V4MnCrAl2 (Pmmm)

V4MnCrAl2 was derived from V2MoAl (P42/mmc) by replacing Mo by Mn, then making a 2 + 2 superlattice of Mn and Cr (001) planes.

VASP relaxed the cell in r2SCAN, with PBE PAW potentials (Al, V_sv, Cr, Mn_pv), a 500 eV cutoff, Gaussian smearing of 0.1 eV. A copy was also relaxed with PBEsol (VASP) and the machine-learned potential PET-OMat-S.

Computing times, on virtual CPUs of a shared Intel Xeon server
Method | k-points | One run
r2SCAN (VASP) | 6×6×3 | not given
r2SCAN (GPAW) | 6×6×3 | 15 min on 8 CPUs
PBEsol (VASP) | 6×6×3 | not given
v2-sregTM (VASP) | 6×6×3 | not given
PET-OMat-S | n/a | under 1 s on 1 CPU
One run is the wall time to compute the 16-atom cell from scratch, at fixed geometry with those k-points, plus any analysis of its bands, orbitals and charges, which differs between methods.

The properties listed below are for a state with no moment on Cr or Mn. The formation energy's elemental references include antiferromagnetic fcc Mn. The density of states is a broadened average over interpolated bands, and can be 20% or more from the value at the Fermi level itself.

Orthorhombic, Pmmm (No. 47), with a = 4.647 Å, b = 4.656 Å, c = 9.470 Å
Al 2s (1/2, 0, 0.249), 1g (0, 1/2, 1/2), 1e (0, 1/2, 0)
V 4u (0, 0.252, 0.249), 2j (0.257, 0, 1/2), 2i (0.251, 0, 0)
Cr 2t (1/2, 1/2, 0.371)
Mn 2t (1/2, 1/2, 0.126)

Property | Method and value
Formation energy (eV/atom) | r2SCAN gives −0.101, PBEsol gives −0.174, PET-OMat-S gives −0.161
Volume per atom (Å³) | r2SCAN gives 12.81, PBEsol gives 12.61, PET-OMat-S gives 13.09
Bulk modulus (GPa) | PET-OMat-S gives 144
Density of states within 0.4 eV of E_F (states/eV per atom) | r2SCAN gives 1.00, PBEsol gives 1.05

It has no band gap in r2SCAN.

At 0 K, PET-OMat-S finds no imaginary vibration in a supercell of 64 atoms.